Relaxed structures: Mn4IrCoSi2

In Mn4IrCoSi2, one Ir atom in 4 was replaced by Fe, Rh or Pt. All runs used one cell of 32 atoms, in which the atoms and the lattice relaxed.

Mn4IrCoSi2 (P-4m2), spin-polarized, relaxed in PBEsol:
{"group": "P-4m2", "cell": {"a": 4.001, "c": 5.659}, "sites": [["Co", "1b", 0.5, 0.5, 0], ["Ir", "1d", 0, 0, 0.5], ["Mn", "1a", 0, 0, 0], ["Mn", "1c", 0.5, 0.5, 0.5], ["Mn", "2g", 0, 0.5, 0.2341], ["Si", "2g", 0, 0.5, 0.7592]]}

Mn4IrCoSi2 (P-4m2), spin-polarized, relaxed in r2SCAN (doubtful):
{"group": "P-4m2", "cell": {"a": 4.072, "c": 5.79}, "sites": [["Co", "1b", 0.5, 0.5, 0], ["Ir", "1d", 0, 0, 0.5], ["Mn", "1a", 0, 0, 0], ["Mn", "1c", 0.5, 0.5, 0.5], ["Mn", "2g", 0, 0.5, 0.2311], ["Si", "2g", 0, 0.5, 0.7715]]}

Fe substituting for Ir in Mn4IrCoSi2 (P-4m2), 1 in 4, spin-polarized, relaxed in PBEsol:
{"group": "I-4m2", "cell": {"a": 7.962, "c": 11.263}, "sites": [["Co", "8h", 0.2499, 0.2501, 0.75], ["Fe", "2a", 0, 0, 0], ["Ir", "2b", 0, 0, 0.5], ["Ir", "4f", 0, 0.5, 0.5002], ["Mn", "2c", 0, 0.5, 0.25], ["Mn", "2d", 0, 0.5, 0.75], ["Mn", "4e", 0, 0, 0.2497], ["Mn", "8g", 0.2499, 0.2499, 0], ["Mn", "8i", 0, 0.2424, 0.8716], ["Mn", "8i", 0, 0.2508, 0.3662], ["Si", "8i", 0, 0.2422, 0.1245], ["Si", "8i", 0, 0.252, 0.6307]]}

Fe substituting for Ir in Mn4IrCoSi2 (P-4m2), 1 in 4, spin-polarized, relaxed in r2SCAN (doubtful):
{"group": "I-4m2", "cell": {"a": 8.037, "c": 11.534}, "sites": [["Co", "8h", 0.2498, 0.2502, 0.25], ["Fe", "2a", 0, 0, 0], ["Ir", "2b", 0, 0, 0.5], ["Ir", "4f", 0, 0.5, 0.5005], ["Mn", "2c", 0, 0.5, 0.25], ["Mn", "2d", 0, 0.5, 0.75], ["Mn", "4e", 0, 0, 0.2509], ["Mn", "8g", 0.2487, 0.2487, 0.5], ["Mn", "8i", 0, 0.2433, 0.8711], ["Mn", "8i", 0, 0.2508, 0.3667], ["Si", "8i", 0, 0.2414, 0.1276], ["Si", "8i", 0, 0.2516, 0.6345]]}

Rh substituting for Ir in Mn4IrCoSi2 (P-4m2), 1 in 4, spin-polarized, relaxed in PBEsol:
{"group": "I-4m2", "cell": {"a": 7.998, "c": 11.31}, "sites": [["Co", "8h", 0.2497, 0.2503, 0.75], ["Ir", "2b", 0, 0, 0.5], ["Ir", "4f", 0, 0.5, 0.0001], ["Mn", "2c", 0, 0.5, 0.25], ["Mn", "2d", 0, 0.5, 0.75], ["Mn", "4e", 0, 0, 0.2504], ["Mn", "8g", 0.2493, 0.2493, 0.5], ["Mn", "8i", 0, 0.2487, 0.1325], ["Mn", "8i", 0, 0.2501, 0.6331], ["Rh", "2a", 0, 0, 0], ["Si", "8i", 0, 0.2491, 0.8712], ["Si", "8i", 0, 0.2506, 0.3703]]}

Rh substituting for Ir in Mn4IrCoSi2 (P-4m2), 1 in 4, spin-polarized, relaxed in r2SCAN (doubtful):
{"group": "I-4m2", "cell": {"a": 8.136, "c": 11.641}, "sites": [["Co", "8h", 0.2499, 0.2501, 0.25], ["Ir", "2b", 0, 0, 0.5], ["Ir", "4f", 0, 0.5, 0.0011], ["Mn", "2c", 0, 0.5, 0.25], ["Mn", "2d", 0, 0.5, 0.75], ["Mn", "4e", 0, 0, 0.2503], ["Mn", "8g", 0.2489, 0.2489, 0.5], ["Mn", "8i", 0, 0.2494, 0.8668], ["Mn", "8i", 0, 0.2497, 0.3656], ["Rh", "2a", 0, 0, 0], ["Si", "8i", 0, 0.2517, 0.1359], ["Si", "8i", 0, 0.2525, 0.6368]]}

Pt substituting for Ir in Mn4IrCoSi2 (P-4m2), 1 in 4, spin-polarized, relaxed in PBEsol:
{"group": "I-4m2", "cell": {"a": 8.014, "c": 11.332}, "sites": [["Co", "8h", 0.2495, 0.2505, 0.25], ["Ir", "2a", 0, 0, 0], ["Ir", "4f", 0, 0.5, 0.0001], ["Mn", "2c", 0, 0.5, 0.25], ["Mn", "2d", 0, 0.5, 0.75], ["Mn", "4e", 0, 0, 0.2499], ["Mn", "8g", 0.2496, 0.2496, 0], ["Mn", "8i", 0, 0.2496, 0.1326], ["Mn", "8i", 0, 0.2508, 0.6339], ["Pt", "2b", 0, 0, 0.5], ["Si", "8i", 0, 0.2503, 0.8705], ["Si", "8i", 0, 0.2528, 0.3688]]}
